Relaxed structures: BeZn4Se5

Films of BeZn4Se5 with (100) faces were cut to different thicknesses. Each has the bulk's composition, and bare surfaces. Indices refer to the conventional cell of the ordered crystal (I-4m2). On the cubic axes of the simpler crystal in which Be and Zn aren't told apart, (100) is of the type {110}. The in-plane lattice was held at the bulk's, and all atoms relaxed.

The (100) surface of BeZn4Se5 (I-4m2), 4.0 Å film, relaxed in PBE (VASP):
20
Lattice="3.9659 0 0 0 28.3299 0 0 0 14.9829" pbc="T T F"
Se 0 6.946 6.228
Se 0 18.313 6.219
Se 0 23.868 6.165
Se 0 12.572 6.381
Se 0 1.009 6.699
Zn 1.983 17.2 7.021
Zn 1.983 5.914 7.148
Zn 1.983 22.868 7.124
Zn 1.983 11.557 7.304
Be 1.983 0.156 7.373
Be 0 14.321 7.61
Zn 0 25.722 7.679
Zn 0 20.079 7.835
Zn 0 8.703 7.859
Zn 0 3.035 7.962
Se 1.983 15.174 8.284
Se 1.983 26.737 8.602
Se 1.983 4.148 8.764
Se 1.983 9.703 8.818
Se 1.983 21.111 8.755

The (100) surface of BeZn4Se5 (I-4m2), 5.9 Å film, relaxed in PBE (VASP):
30
Lattice="3.9659 0 0 0 28.3299 0 0 0 16.9659" pbc="T T F"
Se 0 7.012 6.313
Se 0 18.361 6.311
Se 0 24.195 6.313
Se 0 1.094 6.37
Se 0 12.953 6.493
Zn 1.983 5.787 6.885
Zn 1.983 17.139 6.892
Zn 1.983 22.969 6.89
Be 1.983 0.194 6.952
Zn 1.983 11.689 6.963
Zn 0 2.413 8.483
Se 1.983 3.938 8.483
Zn 0 8.24 8.483
Se 1.983 9.774 8.483
Be 0 14.025 8.483
Se 1.983 15.281 8.483
Zn 0 19.584 8.483
Se 1.983 21.119 8.483
Zn 0 25.418 8.483
Se 1.983 26.957 8.483
Be 1.983 0.194 10.014
Zn 1.983 11.689 10.003
Zn 1.983 5.787 10.08
Zn 1.983 17.139 10.074
Zn 1.983 22.969 10.076
Se 0 12.953 10.473
Se 0 1.094 10.596
Se 0 7.012 10.653
Se 0 18.361 10.655
Se 0 24.195 10.653

The (100) surface of BeZn4Se5 (I-4m2), 7.9 Å film, relaxed in PBE (VASP):
40
Lattice="3.9659 0 0 0 28.3299 0 0 0 18.9488" pbc="T T F"
Se 0 7.008 6.21
Se 0 18.363 6.233
Se 0 24.212 6.347
Se 0 1.035 6.444
Se 0 12.985 6.416
Zn 1.983 5.854 6.93
Zn 1.983 17.185 6.917
Zn 1.983 11.768 6.995
Zn 1.983 23.03 7.03
Be 1.983 0.196 7.125
Zn 0 8.358 8.255
Be 0 14.094 8.337
Zn 0 19.656 8.312
Zn 0 2.548 8.382
Zn 0 25.496 8.435
Se 1.983 4.041 8.535
Se 1.983 9.846 8.455
Se 1.983 15.317 8.455
Se 1.983 21.145 8.555
Se 1.983 26.997 8.682
Se 0 12.832 10.267
Se 0 6.98 10.394
Se 0 18.206 10.414
Se 0 1.152 10.494
Zn 1.983 11.331 10.513
Se 0 24.011 10.494
Zn 1.983 5.492 10.637
Zn 1.983 16.713 10.567
Be 1.983 28.259 10.612
Zn 1.983 22.523 10.693
Be 0 14.361 11.824
Zn 0 8.865 11.918
Zn 0 3.02 12.032
Zn 0 20.019 12.018
Zn 0 25.933 11.954
Se 1.983 15.2 12.505
Se 1.983 27.149 12.533
Se 1.983 10.047 12.602
Se 1.983 4.198 12.716
Se 1.983 21.173 12.739
